Computed properties of Mg5AgSn4 (P4/mmm)

The starting structure is a calculated one from the Alexandria database (agm003642300).

The geometry is from r2SCAN (our DFT code, 500 eV cutoff) under symmetry constraints. Values from PBEsol (our DFT code) and the machine-learned potential PET-OMAD-S follow a separate relaxation.

Computing times, on virtual CPUs of a shared AMD EPYC server
Method | k-points | One run
r2SCAN (our DFT code) | 10×10×2 | 74 s on 1 CPU
r2SCAN (VASP) | 10×10×2 | not given
PBEsol (our DFT code) | 10×10×2 | 42 s on 1 CPU
OFR2 (VASP) | 10×10×2 | not given
r2SCAN (our DFT code, second run) | 10×10×2 | 41 s on 1 CPU
r2SCAN-L (VASP) | 10×10×2 | not given
HSE06 (our DFT code) | 10×10×2 | 54 s on 8 CPUs
PET-OMAD-S | n/a | under 1 s on 1 CPU
One run is the wall time to compute the 10-atom cell from scratch, at fixed geometry with those k-points, plus any analysis of its bands, orbitals and charges, which differs between methods.

The density of states is a broadened average over interpolated bands, and can be 20% or more from the value at the Fermi level itself.

data_Mg5AgSn4
_symmetry_space_group_name_H-M 'P4/mmm'
_symmetry_Int_Tables_number 123
_cell_length_a 3.357
_cell_length_b 3.357
_cell_length_c 19.903
_cell_angle_alpha 90
_cell_angle_beta 90
_cell_angle_gamma 90
loop_
_atom_site_label
_atom_site_fract_x
_atom_site_fract_y
_atom_site_fract_z
Mg1 0 0 0
Mg2 0 0 0.2117
Mg3 0 0 0.4194
Ag1 0.5 0.5 0.5
Sn1 0.5 0.5 0.1057
Sn2 0.5 0.5 0.3154

At 0 K, PET-OMAD-S finds no imaginary vibration in a supercell of 40 atoms.

Formation energy (eV/atom): r2SCAN gives −0.087, PBEsol gives −0.169, PET-OMAD-S gives −0.175
Volume per atom (Å³): r2SCAN gives 22.43, PBEsol gives 22.17, PET-OMAD-S gives 21.99
Bulk modulus (GPa): PBEsol gives 48, PET-OMAD-S gives 50
Density of states at E_F (states/eV per atom): r2SCAN gives 0.37, PBEsol gives 0.39
Highest phonon at Γ (cm⁻¹): PBEsol gives 218, PET-OMAD-S gives 218

It has no band gap in r2SCAN. It has none in HSE06 either.